Relaxed structures: GeSnS2

Hydrostatic pressure was applied to GeSnS2. The atoms and the lattice relaxed at each pressure.

GeSnS2 (P4mm), at 2 GPa, relaxed in rev-vdW-DF2 (VASP):
{"group": "P4mm", "cell": {"a": 4.709, "c": 3.948}, "sites": [["Ge", "1b", 0.5, 0.5, 0.7227], ["S", "2c", 0, 0.5, 0.9776], ["Sn", "1a", 0, 0, 0.3222]]}

GeSnS2 (P4mm), at 4 GPa, relaxed in rev-vdW-DF2 (VASP):
{"group": "P4mm", "cell": {"a": 4.665, "c": 3.824}, "sites": [["Ge", "1b", 0.5, 0.5, 0.7095], ["S", "2c", 0, 0.5, 0.9767], ["Sn", "1a", 0, 0, 0.3371]]}

GeSnS2 (P4mm), at 8 GPa, relaxed in rev-vdW-DF2 (VASP):
{"group": "P4mm", "cell": {"a": 4.593, "c": 3.688}, "sites": [["Ge", "1b", 0.5, 0.5, 0.6929], ["S", "2c", 0, 0.5, 0.9755], ["Sn", "1a", 0, 0, 0.3561]]}
